Relaxed structures: IrN2

In IrN2, one N atom in 24 (site 2 of 2) was replaced by C or O. All runs used one cell of 36 atoms, in which the atoms and the lattice relaxed.

C substituting for N (site 2 of 2) in IrN2 (P21/c), 1 in 24, relaxed in r2SCAN:
36
Lattice="4.8495 4.9027 -0.0144 1.548 -4.905 -4.6375 -3.3032 4.9022 -4.6184" pbc="T T T"
N -0.423 2.022 -8.518
Ir -0.942 0.003 -8.201
Ir 1.536 2.448 -7.973
N 3.537 2.927 -7.873
N 0.998 4.476 -7.695
N 3.65 0.417 -6.209
C -1.252 0.45 -6.157
N 1.103 1.968 -6.027
N 1.108 6.87 -6.023
Ir -1.748 2.435 -5.922
Ir 3.102 2.44 -5.929
Ir 0.716 -0.001 -5.679
Ir 0.74 4.899 -5.66
N 2.79 -0.477 -5.559
N 2.746 4.426 -5.568
N -2.089 4.461 -5.57
N 0.215 -2.028 -5.374
N 0.214 2.873 -5.376
N 2.876 2.02 -3.902
N 2.872 6.924 -3.893
N 0.328 0.467 -3.724
N 5.199 0.472 -3.711
N 0.342 5.372 -3.703
Ir 2.345 -0.005 -3.631
Ir 2.336 4.895 -3.602
Ir 4.837 2.446 -3.354
Ir -0.01 2.447 -3.343
N 1.985 2.924 -3.251
N 1.986 -1.978 -3.25
N -0.523 4.465 -3.072
N 4.301 4.474 -3.068
N 2.083 0.442 -1.581
N -0.435 1.978 -1.387
Ir 1.563 2.459 -1.301
Ir 4.079 4.909 -1.028
N 3.531 2.879 -0.75

C substituting for N (site 2 of 2) in IrN2 (P21/c), 1 in 24, relaxed in PBEsol:
36
Lattice="4.8332 4.8784 -0.0255 1.5536 -4.8807 -4.6175 -3.2812 4.8776 -4.5868" pbc="T T T"
N -0.402 2.01 -8.472
Ir -0.917 0.004 -8.153
Ir 1.549 2.437 -7.939
N 3.543 2.916 -7.839
N 1.015 4.45 -7.658
N 3.652 0.419 -6.183
C -1.233 0.45 -6.121
N 1.113 1.955 -6.001
N 1.118 6.834 -5.995
Ir -1.728 2.426 -5.885
Ir 3.106 2.426 -5.903
Ir 0.726 -0.003 -5.657
Ir 0.749 4.874 -5.634
N 2.792 -0.478 -5.536
N -2.069 4.434 -5.533
N 2.747 4.397 -5.541
N 0.226 2.861 -5.351
N 0.227 -2.016 -5.349
N 2.875 2.007 -3.887
N 2.871 6.887 -3.879
N 0.337 0.467 -3.707
N 5.192 0.473 -3.705
N 0.352 5.349 -3.688
Ir 2.347 -0.004 -3.614
Ir 2.339 4.872 -3.586
Ir 4.827 2.435 -3.351
Ir -0.004 2.435 -3.328
N 1.987 -1.965 -3.237
N 1.986 2.912 -3.238
N -0.515 4.439 -3.056
N 4.296 4.448 -3.065
N 2.08 0.442 -1.577
N -0.431 1.966 -1.38
Ir 1.562 2.446 -1.296
Ir 4.064 4.883 -1.035
N 3.52 2.868 -0.755

O substituting for N (site 2 of 2) in IrN2 (P21/c), 1 in 24, relaxed in r2SCAN:
36
Lattice="4.8421 4.8955 0.0398 1.4873 -4.8912 -4.6502 -3.3516 4.8966 -4.6993" pbc="T T T"
N -0.518 2.034 -8.604
Ir -1.038 -0.004 -8.335
Ir 1.437 2.455 -8.022
N 3.43 2.932 -7.909
N 0.903 4.48 -7.733
O -1.247 0.457 -6.298
N 3.572 0.434 -6.231
N 1.041 1.975 -6.069
N 1.034 6.876 -6.068
Ir -1.818 2.478 -5.982
Ir 3.034 2.458 -5.939
Ir 0.72 -0.001 -5.7
Ir 0.684 4.9 -5.701
N 2.674 -0.469 -5.571
N -2.17 4.418 -5.61
N 2.585 4.331 -5.505
N 0.156 -2.02 -5.404
N 0.144 2.874 -5.404
N 2.833 2.026 -3.902
N 2.833 6.924 -3.91
N 0.307 0.479 -3.727
N 5.137 0.479 -3.703
N 0.298 5.38 -3.737
Ir 2.291 0.003 -3.607
Ir 2.298 4.895 -3.616
Ir -0.05 2.446 -3.368
Ir 4.79 2.451 -3.325
N 1.937 -1.963 -3.248
N 1.94 2.927 -3.239
N -0.588 4.477 -3.078
N 4.252 4.476 -3.04
N 2.085 0.423 -1.574
N -0.448 1.966 -1.411
Ir 1.541 2.449 -1.29
Ir 4.026 4.898 -1.004
N 3.492 2.875 -0.71

O substituting for N (site 2 of 2) in IrN2 (P21/c), 1 in 24, relaxed in PBEsol:
36
Lattice="4.8309 4.8741 0.0288 1.4898 -4.8654 -4.6333 -3.3296 4.8714 -4.674" pbc="T T T"
N -0.497 2.025 -8.572
Ir -1.018 0.006 -8.296
Ir 1.45 2.448 -7.996
N 3.436 2.926 -7.885
N 0.919 4.456 -7.706
O -1.18 0.5 -6.307
N 3.579 0.433 -6.206
N 1.053 1.967 -6.048
Ir -1.79 2.458 -5.959
N 1.049 6.839 -6.049
Ir 3.037 2.449 -5.913
Ir 0.726 0.007 -5.68
Ir 0.692 4.873 -5.68
N 2.682 -0.469 -5.552
N -2.151 4.391 -5.585
N 2.546 4.261 -5.455
N 0.166 -2.004 -5.38
N 0.152 2.862 -5.383
N 2.835 2.014 -3.887
N 2.837 6.891 -3.899
N 0.311 0.481 -3.715
N 5.132 0.484 -3.696
N 0.308 5.358 -3.723
Ir 2.292 0.005 -3.597
Ir 2.301 4.871 -3.604
Ir -0.046 2.437 -3.356
Ir 4.783 2.443 -3.324
N 1.937 -1.949 -3.241
N 1.941 2.914 -3.224
N -0.575 4.455 -3.068
N 4.249 4.454 -3.037
N 2.076 0.423 -1.576
N -0.444 1.956 -1.405
Ir 1.543 2.437 -1.286
Ir 4.022 4.875 -1.009
N 3.488 2.863 -0.715
